Crystal record: AgCu2Sn (R3m)

The starting structure is that of Cu3Sn (Fm-3m), with 1/3 of the Cu replaced by Ag in one ordered arrangement.

r2SCAN: meta-GGA DFT (VASP), gave the structure
PBEsol: plane-wave DFT (VASP), relaxed for itself
PET-MAD-S 1.6: machine-learned potential, relaxed for itself

Computing times, on virtual CPUs of a shared server
Method | k-points | One run
r2SCAN (VASP) | 10×10×10 | not given
r2SCAN (GPAW) | 10×10×10 | 18 min on 8 CPUs
PBEsol (VASP) | 10×10×10 | not given
LAK (VASP) | 10×10×10 | not given
PET-MAD-S 1.6 | n/a | under 1 s on 1 CPU
One run is the wall time to compute the 8-atom cell from scratch, at fixed geometry with those k-points, plus any analysis of its bands, orbitals and charges, which differs between methods.

A machine-learned potential finds that this structure, once disturbed, distorts and gains at least 50 meV per atom. The density of states is a broadened average over interpolated bands, and can be 20% or more from the value at the Fermi level itself. The k-mesh alone can make changes of about 3% in the density of states, so its trend here is hardly resolved.

{"space_group": "R3m (No. 160, hexagonal axes)", "abc_angstrom": [4.46, 4.46, 22.016], "angles": [90, 90, 120], "sites": [["Cu", "3a", 0, 0, 0.871], ["Cu", "3a", 0, 0, 0.7542], ["Cu", "3a", 0, 0, 0.3763], ["Cu", "3a", 0, 0, 0.1236], ["Ag", "3a", 0, 0, 0.2452], ["Ag", "3a", 0, 0, 0.628], ["Sn", "3a", 0, 0, 0.0059], ["Sn", "3a", 0, 0, 0.4958]]}

Method | Formation energy (eV/atom) | Volume per atom (Å³) | Density of states at E_F (states/eV per atom)
r2SCAN | 0.125 | 15.80 | 0.21
PBEsol | 0.065 | 15.45 | 0.22
PET-MAD-S 1.6 | 0.121 | 15.76 | n/a

It has no band gap in r2SCAN.

At 0 K, PET-MAD-S 1.6 finds a vibration that is very soft or unstable. In r2SCAN it is unstable against its elements.